Relaxed structures: TaO2F

Superlattices of TaO2F and NbO2F were built with (110) interfaces. Each has n planes of Ta and then n of Nb, and n was varied. Each stands free: its atoms and lattice relaxed, so the two kinds of layer share one in-plane lattice. The two pure crystals are given unstrained, in the same structure.

NbO2F (P4/mmm), unstable to distortion according to a learned potential, relaxed in PBEsol (VASP):
{"group": "P4/mmm", "cell": {"a": 3.849, "c": 4.074}, "sites": [["F", "1b", 0, 0, 0.5], ["Nb", "1a", 0, 0, 0], ["O", "2f", 0, 0.5, 0]]}
